AlMo3C2N2 (P-3m1)

AlMo3C2N2 was built from CrMo3C2N2 (P-3m1; itself made from MoN by substitution) by replacing Cr by Al.

How was it computed?
We optimised the atoms and lattice with plane-wave PBEsol in VASP, keeping the symmetry. For comparison we relaxed it with the machine-learned potential PET-OMat-S.

Computing times, on virtual CPUs of a shared server
Method | k-points | One run
PBEsol (VASP) | 16×16×4 | 2 min on 1 CPU
TPSS (VASP) | 16×16×4 | 6.3 min on 1 CPU
PET-OMat-S | n/a | under 1 s on 1 CPU
One run is the wall time to compute the 8-atom cell from scratch, at fixed geometry with those k-points, plus any analysis of its bands, orbitals and charges, which differs between methods.

The formation energy's elemental references include diamond-cubic C. The density of states is a broadened average over interpolated bands, and can be 20% or more from the value at the Fermi level itself.

Where are the atoms?
The crystal is trigonal (P-3m1). Its primitive cell in extended XYZ format, in Å:
8
Lattice="2.8744 0 0 -1.4372 2.4893 0 0 0 10.8355" pbc="T T T"
C 1.437 0.83 9.374
C 0 1.66 1.462
N 0 1.66 4.243
N 1.437 0.83 6.592
Al 0 0 5.418
Mo 0 0 2.807
Mo 0 0 8.028
Mo 0 0 0

What does the calculation predict?
Method | Formation energy (eV/atom) | Volume per atom (Å³) | Bulk modulus (GPa) | Density of states at E_F (states/eV per atom)
PBEsol | −0.565 | 9.69 | n/a | 0.24
PET-OMat-S | −0.505 | 9.94 | 316 | n/a

It has no band gap in PBEsol, and the states at the Fermi level are mainly Mo d.

What is known of its stability?
At 0 K, PET-OMat-S finds no imaginary vibration in a supercell of 32 atoms.